Relaxed structures: AuInMn3O8

In AuInMn3O8, every In atom was replaced by Al or Tl. Each began in the structure of AuInMn3O8, and the atoms and the lattice relaxed within its symmetry.

AuInMn3O8 (Cm), spin-polarized, unstable to distortion according to a learned potential, relaxed in vdW-DF-cx (SIESTA):
{"group": "Cm", "cell": {"a": 10.759, "b": 5.773, "c": 4.975, "beta": 109.82}, "sites": [["Au", "2a", 0.2812, 0, 0.8101], ["In", "2a", 0.2221, 0.5, 0.1617], ["Mn", "2a", 0.4977, 0.5, 0.0064], ["Mn", "4b", 0.0019, 0.2581, 0.5023], ["O", "2a", 0.0985, 0, 0.4017], ["O", "2a", 0.1108, 0.5, 0.454], ["O", "2a", 0.3982, 0, 0.5364], ["O", "2a", 0.4003, 0.5, 0.5898], ["O", "4b", 0.1006, 0.2297, 0.9007], ["O", "4b", 0.3931, 0.2815, 0.117]]}

AuAlMn3O8 (Cm), spin-polarized, relaxed in vdW-DF-cx (SIESTA):
{"group": "Cm", "cell": {"a": 9.601, "b": 5.8, "c": 4.959, "beta": 101.99}, "sites": [["Al", "2a", 0.2083, 0.5, 0.0994], ["Au", "2a", 0.2926, 0, 0.8888], ["Mn", "2a", 0.0054, 0, 0.0123], ["Mn", "4b", 0.003, 0.2547, 0.5004], ["O", "2a", 0.1082, 0, 0.3777], ["O", "2a", 0.1146, 0.5, 0.3844], ["O", "2a", 0.3917, 0, 0.5448], ["O", "2a", 0.406, 0.5, 0.638], ["O", "4b", 0.1043, 0.2641, 0.8797], ["O", "4b", 0.3793, 0.2981, 0.1472]]}

AuTlMn3O8 (Cm), spin-polarized, unstable to distortion according to a learned potential, relaxed in vdW-DF-cx (SIESTA):
{"group": "Cm", "cell": {"a": 11.181, "b": 5.78, "c": 4.945, "beta": 109.06}, "sites": [["Au", "2a", 0.277, 0, 0.8005], ["Mn", "2a", 0.4979, 0.5, 0.0059], ["Mn", "4b", 0.5, 0.2412, 0.5036], ["O", "2a", 0.0941, 0, 0.4029], ["O", "2a", 0.1054, 0.5, 0.4742], ["O", "2a", 0.3988, 0, 0.5415], ["O", "2a", 0.4041, 0.5, 0.5974], ["O", "4b", 0.098, 0.2173, 0.8895], ["O", "4b", 0.4023, 0.2737, 0.1153], ["Tl", "2a", 0.2222, 0.5, 0.1609]]}
